Relaxed structures: SrMg2Sn2

In SrMg2Sn2, one Sn atom in 12 (4-fold site) was replaced by Al, Ge or Pb. All runs used one cell of 30 atoms, in which the atoms and the lattice relaxed.

SrMg2Sn2 (Cmme), relaxed in PBEsol:
{"group": "Cmme", "cell": {"a": 6.679, "b": 6.741, "c": 12.14}, "sites": [["Mg", "4a", 0.25, 0, 0], ["Mg", "4g", 0, 0.25, 0.6369], ["Sn", "4b", 0.25, 0, 0.5], ["Sn", "4g", 0, 0.25, 0.8615], ["Sr", "4g", 0, 0.25, 0.2526]]}

Al substituting for Sn (4-fold site) in SrMg2Sn2 (Cmme), 1 in 12, relaxed in PBEsol:
30
Lattice="4.6775 4.7765 0.0669 -4.673 9.5492 0.1343 0 0.1708 12.1559" pbc="T T T"
Mg 0.002 0.021 0.016
Mg -0.002 4.786 0.093
Mg 0.003 9.543 0.133
Sn 0.008 2.387 1.754
Sn -0.005 7.148 1.81
Sn 0.005 11.911 1.819
Sr 2.349 4.739 3.126
Sr -2.353 9.471 3.142
Sr 2.35 9.445 3.179
Mg 0.073 2.16 4.52
Mg 0.001 11.808 4.536
Mg -0.069 7.044 4.566
Sn 0.071 4.658 6.13
Sn 2.43 2.702 6.157
Sn 2.351 7.412 6.164
Sn -2.443 7.488 6.221
Sn -0.052 9.473 6.213
Al -0.017 14.126 6.181
Mg -2.318 5.066 7.746
Mg 2.493 5.097 7.801
Mg -2.512 9.877 7.84
Sr 0.012 2.678 9.178
Sr 0.003 7.397 9.18
Sr -0.008 12.135 9.281
Sn -2.333 4.955 10.503
Sn 2.335 4.978 10.537
Sn -2.337 9.734 10.581
Mg 2.328 2.555 12.165
Mg -2.329 7.322 12.218
Mg 2.345 7.334 12.25

Ge substituting for Sn (4-fold site) in SrMg2Sn2 (Cmme), 1 in 12, relaxed in PBEsol:
{"group": "C222", "cell": {"a": 6.699, "b": 20.019, "c": 12.082}, "sites": [["Ge", "2d", 0, 0, 0.5], ["Mg", "2a", 0, 0, 0], ["Mg", "2b", 0, 0.5, 0], ["Mg", "4g", 0, 0.1661, 0], ["Mg", "4g", 0, 0.3335, 0], ["Mg", "4k", 0.25, 0.25, 0.6352], ["Mg", "8l", 0.2369, 0.079, 0.367], ["Sn", "2c", 0, 0.5, 0.5], ["Sn", "4h", 0, 0.1658, 0.5], ["Sn", "4h", 0, 0.3355, 0.5], ["Sn", "4k", 0.25, 0.25, 0.861], ["Sn", "8l", 0.2495, 0.0831, 0.1406], ["Sr", "4k", 0.25, 0.25, 0.256], ["Sr", "8l", 0.244, 0.4159, 0.7452]]}

Pb substituting for Sn (4-fold site) in SrMg2Sn2 (Cmme), 1 in 12, relaxed in PBEsol:
{"group": "C222", "cell": {"a": 6.755, "b": 20.083, "c": 12.15}, "sites": [["Mg", "2a", 0, 0, 0], ["Mg", "2b", 0, 0.5, 0], ["Mg", "4g", 0, 0.1667, 0], ["Mg", "4g", 0, 0.3334, 0], ["Mg", "4k", 0.25, 0.25, 0.6378], ["Mg", "8l", 0.2468, 0.4154, 0.3627], ["Pb", "2d", 0, 0, 0.5], ["Sn", "2c", 0, 0.5, 0.5], ["Sn", "4h", 0, 0.1677, 0.5], ["Sn", "4h", 0, 0.3324, 0.5], ["Sn", "4k", 0.25, 0.25, 0.8621], ["Sn", "8l", 0.2499, 0.0833, 0.1381], ["Sr", "4k", 0.25, 0.25, 0.2517], ["Sr", "8l", 0.2497, 0.0834, 0.7487]]}
